Hf2Cu2Ga (P4/mbm)

The starting structure is a calculated one from the Alexandria database (agm002335230).

r2SCAN: meta-GGA DFT (our DFT code), gave the structure
HSE06: hybrid DFT (our DFT code), at the r2SCAN geometry
PBEsol: plane-wave DFT (our DFT code), relaxed for itself
MACE-MPA-0: machine-learned potential, relaxed for itself

Computing times, on virtual CPUs of a shared AMD EPYC server
Method | k-points | One run
r2SCAN (our DFT code) | 5×5×8 | 62 s on 1 CPU
r2SCAN (VASP) | 5×5×8 | not given
PBEsol (our DFT code) | 5×5×8 | 42 s on 1 CPU
r2SCAN+SOC (our DFT code) | 5×5×8 | 62 s on 2 CPUs
HSE06 (our DFT code) | 5×5×8 | 48 s on 8 CPUs
HISS (our DFT code) | 5×5×8 | 59 s on 8 CPUs
MACE-MPA-0 | n/a | under 1 s on 1 CPU
One run is the wall time to compute the 10-atom cell from scratch, at fixed geometry with those k-points, plus any analysis of its bands, orbitals and charges, which differs between methods.

HSE06 tends to make a metal's bands too wide and its moments too large, so a GGA is often nearer to measurement. The density of states is a broadened average over interpolated bands, and can be 20% or more from the value at the Fermi level itself.

The crystal is tetragonal (P4/mbm). Its primitive cell in POSCAR format:
Hf2Cu2Ga
1.0
6.5331 0 0
0 6.5331 0
0 0 3.841
Cu Ga Hf
4 2 4
Direct
0.3696 0.8696 0.5
0.6304 0.1304 0.5
0.1304 0.3696 0.5
0.8696 0.6304 0.5
0 0 0.5
0.5 0.5 0.5
0.1694 0.6694 0
0.8306 0.3306 0
0.3306 0.1694 0
0.6694 0.8306 0

At 0 K, PBEsol finds no imaginary vibration at the zone centre.

Property | Method and value
Formation energy (eV/atom) | r2SCAN gives −0.314, PBEsol gives −0.303, MACE-MPA-0 gives −0.268
Volume per atom (Å³) | r2SCAN gives 16.39, PBEsol gives 16.12, MACE-MPA-0 gives 16.76
Bulk modulus (GPa) | PBEsol gives 144, MACE-MPA-0 gives 114
Density of states at E_F (states/eV per atom) | r2SCAN gives 0.48, HSE06 gives 0.40, PBEsol gives 0.55
Shear modulus (GPa) | PBEsol gives 60, MACE-MPA-0 gives 42
Debye temperature from elasticity (K) | PBEsol gives 303, MACE-MPA-0 gives 256
Highest phonon at Γ (cm⁻¹) | PBEsol gives 250, MACE-MPA-0 gives 233

It has no band gap in r2SCAN. It has none in HSE06 or HISS either.